Relaxed structures: Pt2Se3Te

In Pt2Se3Te, one Pt atom in 12 (next to 5 Se and 1 Te) was replaced by Cr, In or Sb. All runs used one cell of 36 atoms, in which the atoms and the lattice relaxed.

Pt2Se3Te (C2/m), relaxed in r2SCAN+rVV10:
{"group": "C2/m", "cell": {"a": 12.345, "b": 3.82, "c": 12.352, "beta": 115.33}, "sites": [["Pt", "4i", 0.1241, 0, 0.8774], ["Pt", "4i", 0.1298, 0.5, 0.3765], ["Se", "4i", 0.0972, 0.5, 0.7318], ["Se", "4i", 0.1444, 0, 0.5192], ["Se", "4i", 0.1473, 0.5, 0.02], ["Te", "4i", 0.1135, 0, 0.2235]]}

Pt2Se3Te (C2/m), relaxed in rVV10:
{"group": "C2/m", "cell": {"a": 12.419, "b": 3.908, "c": 12.442, "beta": 114.08}, "sites": [["Pt", "4i", 0.1246, 0, 0.8765], ["Pt", "4i", 0.1292, 0.5, 0.3775], ["Se", "4i", 0.0995, 0.5, 0.7296], ["Se", "4i", 0.1435, 0, 0.5214], ["Se", "4i", 0.1458, 0.5, 0.02], ["Te", "4i", 0.1138, 0, 0.2236]]}

Cr substituting for Pt (next to 5 Se and 1 Te) in Pt2Se3Te (C2/m), 1 in 12, spin-polarized, relaxed in r2SCAN+rVV10:
36
Lattice="6.2124 -5.7122 -0.2925 -6.2124 -5.7122 0.2925 -6.0149 0 -10.923" pbc="T T T"
Se -7.739 -9.521 -10.616
Se -7.692 -5.712 -10.611
Se -7.739 -1.904 -10.616
Pt -3.741 -7.619 -9.662
Pt -3.741 -3.806 -9.662
Cr -9.901 -5.712 -9.377
Te 0.117 -5.712 -8.721
Te -6.071 -7.624 -8.412
Te -6.071 -3.8 -8.412
Se -3.228 -5.712 -8.057
Se -3.185 -9.508 -8.048
Se -3.185 -1.917 -8.048
Pt -5.365 -9.525 -6.743
Pt -5.389 -5.712 -6.743
Pt -5.365 -1.899 -6.743
Se -1.318 -7.61 -5.747
Se -1.318 -3.814 -5.747
Se 1.506 -5.712 -5.48
Se -7.55 -5.712 -5.443
Se -4.709 -7.615 -5.186
Se -4.709 -3.809 -5.186
Pt -0.654 -9.515 -4.185
Pt -0.655 -5.712 -4.19
Pt -0.654 -1.909 -4.185
Se -2.807 -9.515 -2.851
Se -2.807 -1.91 -2.851
Se -2.8 -5.712 -2.85
Te 0.057 -7.607 -2.519
Te 0.057 -3.817 -2.519
Te -6.151 -5.712 -2.223
Pt 3.94 -5.712 -1.55
Pt -2.272 -7.613 -1.252
Pt -2.272 -3.812 -1.252
Se 1.709 -9.525 -0.308
Se 1.727 -5.712 -0.31
Se 1.709 -1.9 -0.308

Cr substituting for Pt (next to 5 Se and 1 Te) in Pt2Se3Te (C2/m), 1 in 12, spin-polarized, relaxed in rVV10:
36
Lattice="6.2348 -5.8404 -0.364 -6.2348 -5.8404 0.364 -5.9165 0 -11.0451" pbc="T T T"
Se -7.63 -9.731 -10.715
Se -7.604 -5.84 -10.699
Se -7.63 -1.949 -10.715
Pt -3.636 -7.796 -9.775
Pt -3.636 -3.885 -9.775
Cr -9.819 -5.84 -9.426
Te 0.224 -5.84 -8.888
Te -6.004 -7.796 -8.489
Te -6.004 -3.884 -8.489
Se -3.069 -9.749 -8.142
Se -3.1 -5.84 -8.136
Se -3.069 -1.932 -8.142
Pt -5.293 -9.744 -6.792
Pt -5.31 -5.84 -6.788
Pt -5.293 -1.937 -6.792
Se -1.288 -7.777 -5.857
Se -1.288 -3.904 -5.857
Se 1.601 -5.84 -5.561
Se -7.537 -5.84 -5.484
Se -4.636 -7.79 -5.195
Se -4.636 -3.89 -5.195
Pt -0.624 -9.726 -4.261
Pt -0.624 -5.84 -4.263
Pt -0.624 -1.954 -4.261
Se -2.832 -9.727 -2.897
Se -2.826 -5.84 -2.897
Se -2.832 -1.954 -2.897
Te 0.09 -7.777 -2.556
Te 0.09 -3.904 -2.556
Te -6.143 -5.84 -2.194
Pt 3.953 -5.84 -1.631
Pt -2.284 -7.781 -1.26
Pt -2.284 -3.9 -1.26
Se 1.693 -9.757 -0.319
Se 1.713 -5.84 -0.33
Se 1.693 -1.924 -0.319

In substituting for Pt (next to 5 Se and 1 Te) in Pt2Se3Te (C2/m), 1 in 12, relaxed in r2SCAN+rVV10:
36
Lattice="6.2617 -5.7464 -0.2866 -6.2617 -5.7464 0.2866 -6.0753 0 -10.9837" pbc="T T T"
Se -7.655 -5.746 -10.779
Se -7.813 -9.592 -10.684
Se -7.813 -1.901 -10.684
Pt -3.787 -7.633 -9.721
Pt -3.787 -3.859 -9.721
In -9.97 -5.746 -9.38
Te -0.018 -5.746 -8.651
Te -6.132 -7.661 -8.463
Te -6.132 -3.832 -8.463
Se -3.302 -5.746 -8.096
Se -3.222 -9.403 -7.992
Se -3.222 -2.09 -7.992
Pt -5.438 -9.557 -6.764
Pt -5.47 -5.746 -6.788
Pt -5.438 -1.936 -6.764
Se -1.332 -7.666 -5.753
Se -1.332 -3.827 -5.753
Se -7.627 -5.746 -5.461
Se 1.483 -5.746 -5.516
Se -4.779 -7.645 -5.222
Se -4.779 -3.848 -5.222
Pt -0.661 -9.584 -4.203
Pt -0.67 -5.746 -4.22
Pt -0.661 -1.909 -4.203
Se -2.807 -9.584 -2.866
Se -2.798 -5.746 -2.869
Se -2.807 -1.909 -2.866
Te 0.055 -7.651 -2.56
Te 0.055 -3.842 -2.56
Te -6.194 -5.746 -2.241
Pt 3.988 -5.746 -1.555
Pt -2.267 -7.678 -1.285
Pt -2.267 -3.815 -1.285
Se 1.738 -9.457 -0.395
Se 1.738 -2.036 -0.395
Se 1.766 -5.746 -0.333

In substituting for Pt (next to 5 Se and 1 Te) in Pt2Se3Te (C2/m), 1 in 12, relaxed in rVV10:
36
Lattice="6.2632 -5.8858 -0.376 -6.2632 -5.8858 0.376 -5.9247 0 -11.0876" pbc="T T T"
Se -7.488 -5.886 -10.867
Se -7.635 -9.826 -10.757
Se -7.635 -1.946 -10.757
Pt -3.641 -7.82 -9.821
Pt -3.641 -3.952 -9.821
In -9.819 -5.886 -9.395
Te 0.096 -5.886 -8.8
Te -6.029 -7.844 -8.525
Te -6.029 -3.928 -8.525
Se -3.136 -5.886 -8.161
Se -3.067 -9.634 -8.056
Se -3.067 -2.138 -8.056
Pt -5.328 -9.789 -6.793
Pt -5.359 -5.886 -6.815
Pt -5.328 -1.983 -6.793
Se -1.285 -7.85 -5.86
Se -1.285 -3.921 -5.86
Se 1.591 -5.886 -5.595
Se -7.584 -5.886 -5.48
Se -4.674 -7.829 -5.213
Se -4.674 -3.943 -5.213
Pt -0.618 -9.818 -4.276
Pt -0.626 -5.886 -4.293
Pt -0.618 -1.954 -4.276
Se -2.817 -9.82 -2.908
Se -2.811 -5.886 -2.917
Se -2.817 -1.952 -2.908
Te 0.097 -7.837 -2.6
Te 0.097 -3.934 -2.6
Te -6.148 -5.886 -2.191
Pt 3.997 -5.886 -1.646
Pt -2.268 -7.867 -1.291
Pt -2.268 -3.905 -1.291
Se 1.714 -9.68 -0.427
Se 1.746 -5.886 -0.361
Se 1.714 -2.091 -0.427

Sb substituting for Pt (next to 5 Se and 1 Te) in Pt2Se3Te (C2/m), 1 in 12, relaxed in r2SCAN+rVV10:
36
Lattice="6.2816 -5.7373 -0.272 -6.2816 -5.7373 0.272 -6.12 0 -10.9915" pbc="T T T"
Se -7.679 -5.737 -10.8
Se -7.861 -9.574 -10.703
Se -7.861 -1.901 -10.703
Pt -3.817 -7.625 -9.717
Pt -3.817 -3.85 -9.717
Sb -10.043 -5.737 -9.411
Te -0.051 -5.737 -8.646
Te -6.174 -7.647 -8.465
Te -6.174 -3.828 -8.465
Se -3.315 -5.737 -8.105
Se -3.217 -9.382 -7.965
Se -3.217 -2.092 -7.965
Pt -5.457 -9.547 -6.772
Pt -5.48 -5.737 -6.787
Pt -5.457 -1.927 -6.772
Se -1.345 -7.645 -5.766
Se -1.345 -3.83 -5.766
Se -7.643 -5.737 -5.485
Se 1.493 -5.737 -5.49
Se -4.801 -7.642 -5.224
Se -4.801 -3.833 -5.224
Pt -0.678 -9.565 -4.204
Pt -0.679 -5.737 -4.22
Pt -0.678 -1.909 -4.204
Se -2.832 -9.566 -2.877
Se -2.832 -5.737 -2.9
Se -2.832 -1.909 -2.877
Te 0.038 -7.639 -2.55
Te 0.038 -3.836 -2.55
Te -6.229 -5.737 -2.268
Pt 3.992 -5.737 -1.554
Pt -2.292 -7.663 -1.295
Pt -2.292 -3.812 -1.295
Se 1.708 -9.443 -0.398
Se 1.708 -2.032 -0.398
Se 1.765 -5.737 -0.31

Sb substituting for Pt (next to 5 Se and 1 Te) in Pt2Se3Te (C2/m), 1 in 12, relaxed in rVV10:
36
Lattice="6.2659 -5.8868 -0.3786 -6.2659 -5.8868 0.3786 -5.9221 0 -11.0821" pbc="T T T"
Se -7.438 -5.887 -10.876
Se -7.631 -9.827 -10.757
Se -7.631 -1.946 -10.757
Pt -3.633 -7.82 -9.812
Pt -3.633 -3.954 -9.812
Sb -9.838 -5.887 -9.396
Te 0.073 -5.887 -8.792
Te -6.029 -7.844 -8.516
Te -6.029 -3.93 -8.516
Se -3.123 -5.887 -8.158
Se -3.029 -9.616 -8.013
Se -3.029 -2.158 -8.013
Pt -5.317 -9.791 -6.784
Pt -5.345 -5.887 -6.802
Pt -5.317 -1.982 -6.784
Se -1.285 -7.847 -5.872
Se -1.285 -3.927 -5.872
Se 1.605 -5.887 -5.573
Se -7.572 -5.887 -5.484
Se -4.67 -7.836 -5.202
Se -4.67 -3.938 -5.202
Pt -0.623 -9.818 -4.276
Pt -0.628 -5.887 -4.296
Pt -0.623 -1.955 -4.276
Se -2.826 -9.821 -2.912
Se -2.827 -5.887 -2.937
Se -2.826 -1.953 -2.912
Te 0.092 -7.838 -2.595
Te 0.092 -3.936 -2.595
Te -6.155 -5.887 -2.196
Pt 3.995 -5.887 -1.656
Pt -2.276 -7.867 -1.297
Pt -2.276 -3.906 -1.297
Se 1.685 -9.675 -0.445
Se 1.738 -5.887 -0.35
Se 1.685 -2.098 -0.445
